Tetragonal RuCu3Ni5 from first principles

RuCu3Ni5 was modelled from RuCu3Al5 (F222; itself made from Al2Cu by substitution) by replacing Al by Ni.

Structure relaxed by r2SCAN in the program VASP. Relaxed separately: PBEsol (VASP) and the machine-learned potential PET-OMat-S.

Computing times, on virtual CPUs of a shared Intel Xeon server
Method | k-points | One run
r2SCAN (VASP) | 8×8×8 | 10 min on 16 CPUs
PBEsol (VASP) | 8×8×8 | 2.3 min on 8 CPUs
PET-OMat-S | n/a | under 1 s on 1 CPU
One run is the wall time to compute the 9-atom cell from scratch, at fixed geometry with those k-points, plus any analysis of its bands, orbitals and charges, which differs between methods.

The cell's proportions changed by 39% as it relaxed. A machine-learned potential finds that this structure, once disturbed, distorts and gains at least 488 meV per atom. r2SCAN tends to overstate a metal's moments. The density of states is a broadened average over interpolated bands, and can be 20% or more from the value at the Fermi level itself. Bulk RuCu3Ni5 was computed with parallel spins. At its relaxed geometry under PBEsol, one antiparallel start ends about 30 meV per magnetic atom higher, and no other order was tried. That test may not hold for r2SCAN, which finds much larger moments.

Property | r2SCAN | PBEsol | PET-OMat-S
Formation energy (eV/atom) | 0.629 | 0.678 | 0.620
Spin moment per atom (μB) | 0.65 | 0.42 | n/a
Volume per atom (Å³) | 13.51 | 13.16 | 13.67
Density of states at E_F (states/eV per atom) | 1.09 | 1.55 | n/a

It has no band gap in r2SCAN, and the states at the Fermi level are mainly Ni d.

At 0 K, PET-OMat-S finds it unstable against strain. In r2SCAN it is unstable against its elements.

The crystal is tetragonal (I-4m2). Its primitive cell in extended XYZ format, in Å:
9
Lattice="0 0 -3.3852 -3.3852 0 0 1.6926 10.6093 -1.6926" pbc="T T T"
Ni -1.693 1.698 -3.385
Ni 0 1.699 -1.693
Ni 0 5.305 -1.693
Ni -1.693 8.911 -3.385
Ni 0 8.911 -1.693
Cu -1.693 0 -1.693
Cu 0 3.437 -3.385
Cu -1.693 7.172 -1.693
Ru -1.693 5.305 -3.385